Relaxed structures: ScSe2

In ScSe2, every Sc atom was replaced by Y or Lu. Each began in the structure of ScSe2, and the atoms and the lattice relaxed within its symmetry.

ScSe2 (C2/m), relaxed in r2SCAN (VASP):
{"group": "C2/m", "cell": {"a": 14.257, "b": 3.896, "c": 5.373, "beta": 99.56}, "sites": [["Sc", "4i", 0.1759, 0, 0.2171], ["Se", "4i", 0.0407, 0.5, 0.2117], ["Se", "4i", 0.1872, 0, 0.723]]}

ScSe2 (C2/m), relaxed in PBEsol (VASP):
{"group": "C2/m", "cell": {"a": 13.934, "b": 3.819, "c": 5.297, "beta": 99.04}, "sites": [["Sc", "4i", 0.1774, 0, 0.2219], ["Se", "4i", 0.0388, 0.5, 0.2182], ["Se", "4i", 0.1822, 0, 0.7234]]}

YSe2 (Immm), unstable to distortion according to a learned potential, relaxed in r2SCAN (VASP):
{"group": "Immm", "cell": {"a": 4.085, "b": 5.678, "c": 13.352}, "sites": [["Se", "4h", 0, 0.2895, 0.5], ["Se", "4j", 0, 0.5, 0.2066], ["Y", "4i", 0, 0, 0.1507]]}

YSe2 (Immm), unstable to distortion according to a learned potential, relaxed in PBEsol (VASP):
{"group": "Immm", "cell": {"a": 4.012, "b": 5.581, "c": 13.136}, "sites": [["Se", "4g", 0, 0.2167, 0], ["Se", "4i", 0, 0, 0.295], ["Y", "4j", 0, 0.5, 0.3511]]}

LuSe2 (C2/m), relaxed in r2SCAN (VASP):
{"group": "C2/m", "cell": {"a": 14.586, "b": 4.057, "c": 5.535, "beta": 99.91}, "sites": [["Lu", "4i", 0.1716, 0, 0.2141], ["Se", "4i", 0.0354, 0.5, 0.2122], ["Se", "4i", 0.1902, 0, 0.7231]]}

LuSe2 (C2/m), relaxed in PBEsol (VASP):
{"group": "C2/m", "cell": {"a": 14.321, "b": 3.986, "c": 5.475, "beta": 100.44}, "sites": [["Lu", "4i", 0.1712, 0, 0.2128], ["Se", "4i", 0.0329, 0.5, 0.2196], ["Se", "4i", 0.1876, 0, 0.7211]]}

YSe2 (C2/m), held on the lattice of ScSe2, relaxed in r2SCAN (VASP):
{"group": "C2/m", "cell": {"a": 14.252, "b": 3.898, "c": 5.372, "beta": 99.54}, "sites": [["Se", "4i", 0.0115, 0.5, 0.2779], ["Se", "4i", 0.2049, 0, 0.7219], ["Y", "4i", 0.1526, 0, 0.1911]]}

YSe2 (C2/m), held on the lattice of ScSe2, relaxed in PBEsol (VASP):
{"group": "C2/m", "cell": {"a": 13.925, "b": 3.819, "c": 5.294, "beta": 98.94}, "sites": [["Se", "4i", 0.0068, 0.5, 0.7497], ["Se", "4i", 0.2159, 0, 0.7098], ["Y", "4i", 0.1368, 0, 0.1533]]}
